Ni21B6Sn2 (Fm-3m)

The starting structure is Materials Project mp-21573.

Method
VASP relaxed the atoms and the lattice in PBE, with PBE PAW potentials (B, Ni_pv, Sn_d), a 520 eV cutoff, Gaussian smearing of 0.1 eV and 4×4×4 k-points along the computed cell's own vectors. The spins are collinear and spin–orbit coupling is left out, so no moment has an orbital part. An atom's moment is the part within a sphere round it, so the atoms' moments needn't add up to the cell's.

Computing times, on virtual CPUs of a shared Intel Xeon server
Method | k-points | Work | Runs | Total CPU time
PBE (VASP) | 4×4×4 | 1 cell of 29 atoms, relaxed | 2 | 75 min
A total includes any relaxation, mostly from another method's geometry, and further runs for band edges, spin states, other properties or references, whose cells and meshes can differ.

The PBE formation energy is against the pure elements, each relaxed by the same method, and has no fitted corrections. In a test on known compounds, such values lay typically 0.05 eV per atom from measured enthalpies, and over 0.18 in one case of ten. It doesn't show whether the crystal is stable against other compounds.

Structure
The crystal is cubic, Fm-3m (No. 225), with a = 10.566 Å. These and the sites are of the conventional cell, and the computed one has 29 atoms.

Element | Site | Position | Spin moment in PBE (μB)
B | 24e | 0, 0, 0.2281 | 0.00
Ni | 48i | 0, 0.1682, 0.3318 | 0.02
Ni | 32f | 0.1146, 0.1146, 0.1146 | 0.00
Ni | 4b | 0, 0, 1/2 | 0.17
Sn | 8c | 1/4, 1/4, 1/4 | 0.00

Results
Property | Method and value
Net spin moment of the 29-atom cell | PBE gives 0.44 μB
Formation energy | PBE gives −0.278 eV/atom
Volume | PBE gives 10.17 Å³ per atom

In PBE the state given has parallel spins, and no gap or one of under 0.1 eV. Its spins started with sizes of 1.5 μB on Ni. The crystal was relaxed from a start with parallel spins. No other order was tried, so the true one is left open. The relaxation kept the symmetry of the atoms and their starting spins. Any distortions of under 0.02 Å were then averaged out.